Crystal record: Ta3W2Al6 (Cmmm)

This crystal was built from Ta5B6 (Cmmm) by replacing B by Al, then replacing 40% of the Ta by W in an ordered pattern.

VASP relaxed the cell in r2SCAN, with PBE PAW potentials (Al, Ta_pv, W_sv), a 450 eV cutoff, Gaussian smearing of 0.1 eV. A copy was also relaxed with PBEsol (VASP) and the machine-learned potential PET-OMAD-S.

Computing times, on virtual CPUs of a shared Intel Xeon server
Method | k-points | One run
r2SCAN (VASP) | 7×12×7 | 3.5 min on 4 CPUs
PBEsol (VASP) | 7×12×7 | 3.2 min on 2 CPUs
MS-PBEl (VASP) | 7×12×7 | 3.3 min on 4 CPUs
PET-OMAD-S | n/a | under 1 s on 1 CPU
One run is the wall time to compute the 11-atom cell from scratch, at fixed geometry with those k-points, plus any analysis of its bands, orbitals and charges, which differs between methods.

A machine-learned potential finds that this structure, once disturbed, distorts and gains at least 50 meV per atom. The density of states is a broadened average over interpolated bands, and can be 20% or more from the value at the Fermi level itself.

Formation energy (eV/atom): r2SCAN gives −0.132, PBEsol gives −0.090, PET-OMAD-S gives −0.091
Volume per atom (Å³): r2SCAN gives 15.86, PBEsol gives 15.74, PET-OMAD-S gives 15.70
Density of states within 0.4 eV of E_F (states/eV per atom): r2SCAN gives 0.45, PBEsol gives 0.49

It has no band gap in r2SCAN, and the states at the Fermi level are mainly Ta d and W d. The force field EAM disagrees on the volume per atom, giving 17.84 Å³.

At 0 K, PET-OMAD-S finds it unstable, with imaginary vibration at the zone centre (down to 64i cm⁻¹).

The crystal is orthorhombic (Cmmm). Its primitive cell in fractional coordinates:
a, b, c = 4.435, 2.768, 14.384 Å; α, β, γ = 90°, 81.13°, 90°
Al 0.2743 0 0.4514
Al 0.7257 0 0.5486
Al 0.0909 0.5 0.8182
Al 0.9091 0.5 0.1818
Al 0.4553 0.5 0.0894
Al 0.5447 0.5 0.9106
Ta 0 0 0
Ta 0.186 0.5 0.6279
Ta 0.814 0.5 0.3721
W 0.3676 0 0.2648
W 0.6324 0 0.7352